Relaxed structures: K2AgAs

In K2AgAs, one K atom in 16 was replaced by Sr or Cs. All runs used one cell of 32 atoms, in which the atoms and the lattice relaxed.

Sr substituting for K in K2AgAs (Cmcm), 1 in 16, relaxed in PBE (VASP):
32
Lattice="-7.9695 0.086 -6.1131 7.9695 -0.086 -6.1131 0.1109 -10.1014 6.1131" pbc="T T T"
K -1.125 -1.748 -9.17
Ag 0.078 -5.093 -7.619
Ag -3.998 0.033 -7.641
K 1.196 -8.413 -6.181
K 5.186 -3.45 -6.105
K -2.784 -3.364 -6.121
K 1.154 -1.795 -6.094
As -1.93 -0.063 -6.128
As 6.04 -0.149 -6.099
As 2.141 -5.143 -6.01
Ag 3.972 -0.053 -4.585
Ag 0.052 -5.087 -4.535
As 2.059 -9.825 -3.057
K -1.078 -8.348 -3.057
K -5.064 -6.68 -3.057
Sr 2.879 -6.686 -3.057
As 5.946 -5.206 -3.057
As -2.048 -5.022 -3.057
K -5.067 -3.12 -3.057
K 2.917 -3.14 -3.057
K -1.147 -1.73 -3.057
Ag 0.052 -5.087 -1.578
Ag 4.105 -10.031 -1.513
K -2.728 -6.843 -0.068
As 2.141 -5.143 -0.104
K 1.154 -1.795 -0.019
K 1.196 -8.413 0.068
K 5.241 -6.929 0.068
Ag -3.865 -9.945 1.513
Ag 0.078 -5.093 1.506
As 2.019 -10.065 3.057
K -1.058 -8.365 3.057

Cs substituting for K in K2AgAs (Cmcm), 1 in 16, relaxed in PBE (VASP):
32
Lattice="-7.9851 -0.0388 -6.1625 7.9851 0.0388 -6.1625 -0.0502 -10.2149 6.1625" pbc="T T T"
K -1.169 -1.771 -9.244
As 1.906 -0.169 -9.244
Ag -0.009 -5.064 -7.721
Ag 3.968 -0.058 -7.706
K 1.115 -8.459 -6.183
As 2.032 -5.086 -6.191
K -2.866 -3.323 -6.163
K 5.12 -3.284 -6.162
K 1.124 -1.768 -6.191
Ag -0.027 -5.079 -4.649
Ag -4.017 -0.097 -4.619
K -1.19 -8.494 -3.081
K -5.187 -6.904 -3.081
Cs 2.867 -6.903 -3.081
As -2.051 -5.121 -3.081
As 5.928 -5.036 -3.081
K -5.152 -3.438 -3.081
K 2.814 -3.303 -3.081
K -1.162 -1.763 -3.081
Ag -4.054 -10.215 -1.536
Ag -0.027 -5.079 -1.513
As -2.01 -10.188 0.015
As 5.976 -10.149 -0.015
K 1.115 -8.459 0.02
K -2.839 -6.831 -0.038
K 5.146 -6.792 0.038
As 2.032 -5.086 0.028
K 1.124 -1.768 0.029
Ag 3.931 -10.176 1.536
Ag -0.009 -5.064 1.559
As 1.881 -10.199 3.081
K -1.194 -8.451 3.081
